ScGa3Se2Te4 (R3m)

ScGa3Se2Te4 was derived from BiSb3Se2Te4 (R3m; itself made from Sb2SeTe2 by substitution) by replacing Bi by Sc, then replacing Sb by Ga.

Structure relaxed by r2SCAN+rVV10 in our DFT code. Also run on that structure: LDA (VASP). Relaxed separately: rVV10 (our DFT code).

Computing times, on virtual CPUs of a shared AMD EPYC server
Method | k-points | One run
r2SCAN+rVV10 (our DFT code) | 9×9×9 | 3.2 min on 2 CPUs
rVV10 (our DFT code) | 9×9×9 | 3.9 min on 1 CPU
LDA (VASP) | 9×9×9 | not given
r2SCAN+SOC (our DFT code) | 9×9×9 | 4.6 min on 6 CPUs
HSE06 (our DFT code) | 5×5×5 | 1.7 min on 6 CPUs
One run is the wall time to compute the 10-atom cell from scratch, at fixed geometry with those k-points, plus any analysis of its bands, orbitals and charges, which differs between methods.

A machine-learned potential finds that this structure, once disturbed, distorts and gains at least 98 meV per atom. The density of states is a broadened average over interpolated bands, and can be 20% or more from the value at the Fermi level itself.

Property | r2SCAN+rVV10 | rVV10 | LDA
Formation energy (eV/atom) | −0.585 | −0.469 | n/a
Volume per atom (Å³) | 26.10 | 27.13 | n/a
Density of states at E_F (states/eV per atom) | 0.31 | 0.52 | 0.42

It has no band gap in r2SCAN+rVV10.

The crystal is trigonal (R3m). Its primitive cell in JSON:
{"lattice_angstrom": [[-3.9371, 0.0, 0.0], [1.9685, -3.4096, 0.0], [1.9685, 1.1365, 19.4422]], "species": ["Se", "Se", "Ga", "Ga", "Ga", "Te", "Te", "Te", "Te", "Sc"], "fractional": [[0.5017, 0.2509, 0.7526], [0.4994, 0.7497, 0.2491], [0.1025, 0.0513, 0.1538], [0.1085, 0.5543, 0.6628], [0.8925, 0.9463, 0.8388], [0.281, 0.1405, 0.4215], [0.7223, 0.3611, 0.0834], [0.2756, 0.6378, 0.9135], [0.7267, 0.8633, 0.59], [0.8897, 0.4449, 0.3346]]}